Relaxed structures: LiYI4

In LiYI4, a fraction x of the Y atoms was replaced by Sc. Every composition used one cell of 12 atoms with 2 of these sites, and the atoms and the lattice relaxed.

LiYI4 (P2/m), relaxed in rVV10 (our DFT code):
{"group": "P2/m", "cell": {"a": 7.303, "b": 4.332, "c": 7.405, "beta": 109.01}, "sites": [["I", "2m", 0.263, 0, 0.7492], ["I", "2n", 0.2425, 0.5, 0.241], ["Li", "1a", 0, 0, 0], ["Y", "1f", 0, 0.5, 0.5]]}

LiYI4 (P2/m), relaxed in optB88-vdW (CP2K):
{"group": "P2/m", "cell": {"a": 7.404, "b": 4.331, "c": 7.436, "beta": 108.81}, "sites": [["I", "2m", 0.2592, 0, 0.7457], ["I", "2n", 0.2371, 0.5, 0.2425], ["Li", "1a", 0, 0, 0], ["Y", "1f", 0, 0.5, 0.5]]}

Li2YScI8 (C2/m), relaxed in rVV10 (our DFT code):
{"group": "C2/m", "cell": {"a": 14.52, "b": 8.518, "c": 8.456, "beta": 125.02}, "sites": [["I", "4i", 0.2413, 0.5, 0.7446], ["I", "4i", 0.248, 0.5, 0.24], ["I", "8j", 0.0065, 0.2587, 0.2543], ["Li", "4e", 0.25, 0.25, 0], ["Sc", "2d", 0, 0.5, 0.5], ["Y", "2c", 0, 0, 0.5]]}

Li2YScI8 (C2/m), relaxed in r2SCAN+D3(BJ) (our DFT code):
{"group": "C2/m", "cell": {"a": 14.627, "b": 8.482, "c": 8.517, "beta": 125.48}, "sites": [["I", "4i", 0.2387, 0, 0.2322], ["I", "4i", 0.2495, 0.5, 0.2387], ["I", "8j", 0.005, 0.241, 0.2523], ["Li", "4e", 0.25, 0.25, 0], ["Sc", "2a", 0, 0, 0], ["Y", "2b", 0, 0.5, 0]]}

Li2YScI8 (C2/m), relaxed in optB88-vdW (CP2K):
{"group": "C2/m", "cell": {"a": 14.711, "b": 8.531, "c": 8.556, "beta": 125.5}, "sites": [["I", "4i", 0.2381, 0.5, 0.7436], ["I", "4i", 0.2488, 0, 0.7587], ["I", "8j", 0.0062, 0.2582, 0.2576], ["Li", "4e", 0.25, 0.25, 0], ["Sc", "2d", 0, 0.5, 0.5], ["Y", "2c", 0, 0, 0.5]]}

LiScI4 (P2/m), relaxed in rVV10 (our DFT code):
{"group": "P2/m", "cell": {"a": 7.203, "b": 4.178, "c": 7.243, "beta": 108.99}, "sites": [["I", "2m", 0.2547, 0, 0.742], ["I", "2n", 0.2402, 0.5, 0.2531], ["Li", "1a", 0, 0, 0], ["Sc", "1f", 0, 0.5, 0.5]]}

LiScI4 (P2/m), relaxed in r2SCAN+D3(BJ) (our DFT code):
{"group": "P2/m", "cell": {"a": 7.217, "b": 4.155, "c": 7.262, "beta": 108.64}, "sites": [["I", "2m", 0.2614, 0, 0.7515], ["I", "2n", 0.2525, 0.5, 0.235], ["Li", "1a", 0, 0, 0], ["Sc", "1e", 0.5, 0.5, 0]]}

LiScI4 (P2/m), relaxed in optB88-vdW (CP2K):
{"group": "P2/m", "cell": {"a": 7.277, "b": 4.19, "c": 7.294, "beta": 108.84}, "sites": [["I", "2m", 0.2607, 0, 0.7491], ["I", "2n", 0.2545, 0.5, 0.2351], ["Li", "1a", 0, 0, 0], ["Sc", "1e", 0.5, 0.5, 0]]}
